Relaxed structures: CaNi4Sb2

One point defect at a time was put into CaNi4Sb2: Ca vacancy; Ni vacancy; H interstitial. The perfect cell has 28 atoms. Its lattice was held, and the atoms relaxed.

A neutral Ca vacancy in CaNi4Sb2 (P42/mnm), 28-atom cell, relaxed in r2SCAN:
{"group": "Immm", "cell": {"a": 7.847, "b": 10.782, "c": 10.782}, "sites": [["Ca", "2b", 0, 0.5, 0.5], ["Ca", "4f", 0.2328, 0.5, 0], ["Ni", "8l", 0, 0.1407, 0.2762], ["Ni", "8l", 0, 0.3682, 0.2111], ["Ni", "16o", 0.2466, 0.2789, 0.3617], ["Sb", "4g", 0, 0.249, 0], ["Sb", "4h", 0, 0.2166, 0.5], ["Sb", "8m", 0.2445, 0, 0.216]]}

A neutral Ca vacancy in CaNi4Sb2 (P42/mnm), 28-atom cell, relaxed in PBEsol:
{"group": "Immm", "cell": {"a": 7.87, "b": 10.637, "c": 10.637}, "sites": [["Ca", "2b", 0, 0.5, 0.5], ["Ca", "4f", 0.2296, 0, 0.5], ["Ni", "8l", 0, 0.2132, 0.3688], ["Ni", "8l", 0, 0.2739, 0.139], ["Ni", "16o", 0.2459, 0.363, 0.2765], ["Sb", "4i", 0, 0, 0.2468], ["Sb", "4j", 0, 0.5, 0.2136], ["Sb", "8n", 0.2448, 0.214, 0]]}

A neutral Ni vacancy in CaNi4Sb2 (P42/mnm), 28-atom cell, relaxed in r2SCAN:
27
Lattice="0 0 7.8466 7.6242 0 3.9233 0 7.6242 3.9233" pbc="T T T"
Ni 2.71 0.639 1.908
Ni 0.631 2.711 2.039
Ca 0.006 0.008 3.923
Ni 4.485 1.041 3.923
Sb 2.195 2.085 3.923
Ni 1.121 4.42 3.923
Ni 0.631 2.711 5.807
Ni 2.71 0.639 5.938
Sb 5.934 1.685 5.891
Ca 3.833 3.812 5.88
Sb 1.688 5.899 5.912
Ni 4.402 1.079 7.847
Sb 2.043 2.266 7.847
Ni 6.519 3.209 7.847
Sb 5.45 5.565 7.847
Ni 3.127 6.582 7.847
Ni 6.983 4.881 9.735
Sb 5.934 1.685 9.802
Ca 3.833 3.812 9.814
Sb 1.688 5.899 9.781
Ni 4.867 6.991 9.851
Ni 6.633 3.145 11.77
Sb 5.552 5.454 11.77
Ni 3.17 6.544 11.77
Ca 0.05 7.623 11.77
Ni 4.867 6.991 13.689
Ni 6.983 4.881 13.805

A neutral Ni vacancy in CaNi4Sb2 (P42/mnm), 28-atom cell, relaxed in PBEsol:
27
Lattice="0 0 7.8699 7.5212 0 3.935 0 7.5212 3.935" pbc="T T T"
Ni 2.662 0.649 1.899
Ni 0.651 2.688 2.055
Ca 0.003 0.008 3.935
Ni 4.467 1.028 3.935
Sb 2.186 2.053 3.935
Ni 1.099 4.384 3.935
Ni 0.651 2.688 5.815
Sb 5.874 1.652 5.911
Ca 3.794 3.75 5.89
Sb 1.654 5.801 5.948
Ni 2.662 0.649 5.971
Ni 4.349 1.072 7.87
Sb 2.007 2.288 7.87
Ni 6.425 3.151 7.87
Sb 5.36 5.49 7.87
Ni 3.062 6.525 7.87
Sb 5.874 1.652 9.828
Ni 6.857 4.815 9.769
Sb 1.654 5.801 9.792
Ca 3.794 3.75 9.85
Ni 4.789 6.879 9.885
Ni 6.575 3.081 11.805
Sb 5.462 5.371 11.805
Ni 3.096 6.446 11.805
Ca 0.069 7.513 11.805
Ni 4.789 6.879 13.725
Ni 6.857 4.815 13.841

A neutral H interstitial in CaNi4Sb2 (P42/mnm), 28-atom cell, relaxed in r2SCAN:
{"group": "I-4", "cell": {"a": 10.782, "c": 7.847}, "sites": [["Ca", "8g", 0.2492, 0.7508, 0.6242], ["H", "2c", 0, 0.5, 0.25], ["Ni", "8g", 0.0268, 0.888, 0.8731], ["Ni", "8g", 0.0283, 0.6128, 0.8764], ["Ni", "8g", 0.0294, 0.8871, 0.3772], ["Ni", "8g", 0.0349, 0.6189, 0.3775], ["Sb", "8g", 0.0289, 0.2459, 0.1243], ["Sb", "8g", 0.0302, 0.2507, 0.6267]]}

A neutral H interstitial in CaNi4Sb2 (P42/mnm), 28-atom cell, relaxed in PBEsol:
{"group": "I-4", "cell": {"a": 10.637, "c": 7.87}, "sites": [["Ca", "8g", 0.249, 0.7491, 0.874], ["H", "2b", 0, 0, 0.5], ["Ni", "8g", 0.0248, 0.6134, 0.1235], ["Ni", "8g", 0.0263, 0.8859, 0.1265], ["Ni", "8g", 0.027, 0.6142, 0.6271], ["Ni", "8g", 0.0329, 0.8797, 0.6279], ["Sb", "8g", 0.0302, 0.2539, 0.3746], ["Sb", "8g", 0.0319, 0.2495, 0.8771]]}
